Relaxed structures: VS2

In a sheet of VS2, every S atom was replaced by O, Se or Te. Each began in the structure of VS2, and the atoms and the in-plane lattice relaxed within its symmetry.

A sheet of VTe2, spin-polarized, relaxed in PBE (Quantum ESPRESSO):
3
Lattice="3.6117 0 0 -1.8059 3.1278 0 0 0 16.4679" pbc="T T F"
Te 1.806 1.043 6.481
V 0 2.085 8.234
Te 1.806 1.043 9.987

A sheet of VSe2, held on the lattice of VS2, spin-polarized, relaxed in PBE (Quantum ESPRESSO):
3
Lattice="3.1806 0 0 -1.5903 2.7545 0 0 0 15.9594" pbc="T T F"
Se 1.59 0.918 6.335
V 0 1.836 7.98
Se 1.59 0.918 9.624
